Relaxed structures: La4GeTe3

In La4GeTe3, one Te atom in 12 (site 2 of 2) was replaced by S or Se. All runs used one cell of 32 atoms, in which the atoms and the lattice relaxed.

La4GeTe3 (Cmmm), relaxed in r2SCAN:
{"group": "Cmmm", "cell": {"a": 9.183, "b": 12.917, "c": 4.539}, "sites": [["Ge", "2c", 0, 0.5, 0.5], ["La", "4g", 0.229, 0.5, 0], ["La", "4j", 0, 0.2626, 0.5], ["Te", "2d", 0, 0, 0.5], ["Te", "4e", 0.25, 0.25, 0]]}

La4GeTe3 (Cmmm), relaxed in PBEsol:
{"group": "Cmmm", "cell": {"a": 9.022, "b": 12.703, "c": 4.47}, "sites": [["Ge", "2c", 0, 0.5, 0.5], ["La", "4g", 0.2317, 0.5, 0], ["La", "4j", 0, 0.2607, 0.5], ["Te", "2d", 0, 0, 0.5], ["Te", "4e", 0.25, 0.25, 0]]}

La4GeTe3 (Cmmm), relaxed in HSE06:
{"group": "Cmmm", "cell": {"a": 9.14, "b": 12.857, "c": 4.517}, "sites": [["Ge", "2c", 0, 0.5, 0.5], ["La", "4g", 0.2294, 0.5, 0], ["La", "4j", 0, 0.2627, 0.5], ["Te", "2d", 0, 0, 0.5], ["Te", "4e", 0.25, 0.25, 0]]}

La4GeTe3 (Cmmm), relaxed in HISS:
{"group": "Cmmm", "cell": {"a": 9.152, "b": 12.872, "c": 4.522}, "sites": [["Ge", "2c", 0, 0.5, 0.5], ["La", "4g", 0.2287, 0.5, 0], ["La", "4j", 0, 0.2632, 0.5], ["Te", "2d", 0, 0, 0.5], ["Te", "4e", 0.25, 0.25, 0]]}

S substituting for Te (site 2 of 2) in La4GeTe3 (Cmmm), 1 in 12, relaxed in r2SCAN:
{"group": "C2/m", "cell": {"a": 15.67, "b": 18.051, "c": 9.125, "beta": 124.97}, "sites": [["Ge", "8j", 0.2494, 0.1249, 0.5018], ["La", "4i", 0.2391, 0, 0.7211], ["La", "4i", 0.2494, 0, 0.2718], ["La", "8j", 0.0107, 0.1176, 0.2752], ["La", "8j", 0.0134, 0.3744, 0.2609], ["La", "8j", 0.2495, 0.2495, 0.27], ["S", "2c", 0, 0, 0.5], ["Te", "2a", 0, 0, 0], ["Te", "2b", 0, 0.5, 0], ["Te", "2d", 0, 0.5, 0.5], ["Te", "4g", 0, 0.2438, 0], ["Te", "4h", 0, 0.2497, 0.5], ["Te", "8j", 0.2492, 0.3752, 0.9993]]}

S substituting for Te (site 2 of 2) in La4GeTe3 (Cmmm), 1 in 12, relaxed in PBEsol:
{"group": "C2/m", "cell": {"a": 15.399, "b": 17.779, "c": 8.967, "beta": 124.89}, "sites": [["Ge", "8j", 0.2494, 0.3751, 0.5014], ["La", "4i", 0.2385, 0.5, 0.7231], ["La", "4i", 0.2494, 0.5, 0.2686], ["La", "8j", 0.0086, 0.3826, 0.2738], ["La", "8j", 0.0118, 0.1259, 0.259], ["La", "8j", 0.2495, 0.2505, 0.2676], ["S", "2d", 0, 0.5, 0.5], ["Te", "2a", 0, 0, 0], ["Te", "2b", 0, 0.5, 0], ["Te", "2c", 0, 0, 0.5], ["Te", "4g", 0, 0.2571, 0], ["Te", "4h", 0, 0.2502, 0.5], ["Te", "8j", 0.2488, 0.125, 0.9988]]}

S substituting for Te (site 2 of 2) in La4GeTe3 (Cmmm), 1 in 12, relaxed in HSE06:
{"group": "C2/m", "cell": {"a": 15.587, "b": 17.963, "c": 9.086, "beta": 124.9}, "sites": [["Ge", "8j", 0.2494, 0.375, 0.5017], ["La", "4i", 0.2388, 0.5, 0.7213], ["La", "4i", 0.2492, 0.5, 0.2714], ["La", "8j", 0.0105, 0.3826, 0.2758], ["La", "8j", 0.0136, 0.1254, 0.2611], ["La", "8j", 0.2495, 0.2504, 0.2696], ["S", "2d", 0, 0.5, 0.5], ["Te", "2a", 0, 0, 0], ["Te", "2b", 0, 0.5, 0], ["Te", "2c", 0, 0, 0.5], ["Te", "4g", 0, 0.2564, 0], ["Te", "4h", 0, 0.2501, 0.5], ["Te", "8j", 0.2491, 0.1248, 0.999]]}

Se substituting for Te (site 2 of 2) in La4GeTe3 (Cmmm), 1 in 12, relaxed in r2SCAN:
{"group": "C2/m", "cell": {"a": 15.737, "b": 18.092, "c": 9.146, "beta": 125.14}, "sites": [["Ge", "8j", 0.2496, 0.3751, 0.5012], ["La", "4i", 0.2435, 0.5, 0.7243], ["La", "4i", 0.2498, 0.5, 0.2715], ["La", "8j", 0.0116, 0.3794, 0.2702], ["La", "8j", 0.013, 0.1254, 0.2614], ["La", "8j", 0.2497, 0.2503, 0.2704], ["Se", "2d", 0, 0.5, 0.5], ["Te", "2a", 0, 0, 0], ["Te", "2b", 0, 0.5, 0], ["Te", "2c", 0, 0, 0.5], ["Te", "4g", 0, 0.254, 0], ["Te", "4h", 0, 0.2502, 0.5], ["Te", "8j", 0.2497, 0.1249, 0.9999]]}

Se substituting for Te (site 2 of 2) in La4GeTe3 (Cmmm), 1 in 12, relaxed in PBEsol:
{"group": "C2/m", "cell": {"a": 15.467, "b": 17.818, "c": 8.987, "beta": 125.08}, "sites": [["Ge", "8j", 0.2496, 0.3751, 0.501], ["La", "4i", 0.2433, 0.5, 0.7268], ["La", "4i", 0.2498, 0.5, 0.2687], ["La", "8j", 0.0096, 0.3795, 0.2686], ["La", "8j", 0.0112, 0.1256, 0.2596], ["La", "8j", 0.2497, 0.2503, 0.268], ["Se", "2d", 0, 0.5, 0.5], ["Te", "2a", 0, 0, 0], ["Te", "2b", 0, 0.5, 0], ["Te", "2c", 0, 0, 0.5], ["Te", "4g", 0, 0.2544, 0], ["Te", "4h", 0, 0.2501, 0.5], ["Te", "8j", 0.2494, 0.125, 0.9994]]}

Se substituting for Te (site 2 of 2) in La4GeTe3 (Cmmm), 1 in 12, relaxed in HSE06:
{"group": "C2/m", "cell": {"a": 15.657, "b": 18.002, "c": 9.104, "beta": 125.11}, "sites": [["Ge", "8j", 0.2496, 0.375, 0.5011], ["La", "4i", 0.2434, 0.5, 0.7247], ["La", "4i", 0.2497, 0.5, 0.2712], ["La", "8j", 0.0115, 0.3795, 0.2704], ["La", "8j", 0.0131, 0.1253, 0.2616], ["La", "8j", 0.2497, 0.2503, 0.2701], ["Se", "2d", 0, 0.5, 0.5], ["Te", "2a", 0, 0, 0], ["Te", "2b", 0, 0.5, 0], ["Te", "2c", 0, 0, 0.5], ["Te", "4g", 0, 0.2541, 0], ["Te", "4h", 0, 0.2501, 0.5], ["Te", "8j", 0.2496, 0.1249, 0.9996]]}

Se substituting for Te (site 2 of 2) in La4GeTe3 (Cmmm), 1 in 12, relaxed in HISS:
{"group": "C2/m", "cell": {"a": 15.679, "b": 18.02, "c": 9.115, "beta": 125.13}, "sites": [["Ge", "8j", 0.2496, 0.375, 0.5011], ["La", "4i", 0.2436, 0.5, 0.7241], ["La", "4i", 0.2497, 0.5, 0.272], ["La", "8j", 0.0121, 0.3794, 0.2707], ["La", "8j", 0.0135, 0.1253, 0.2621], ["La", "8j", 0.2497, 0.2503, 0.2707], ["Se", "2d", 0, 0.5, 0.5], ["Te", "2a", 0, 0, 0], ["Te", "2b", 0, 0.5, 0], ["Te", "2c", 0, 0, 0.5], ["Te", "4g", 0, 0.2539, 0], ["Te", "4h", 0, 0.2501, 0.5], ["Te", "8j", 0.2497, 0.1248, 0.9997]]}
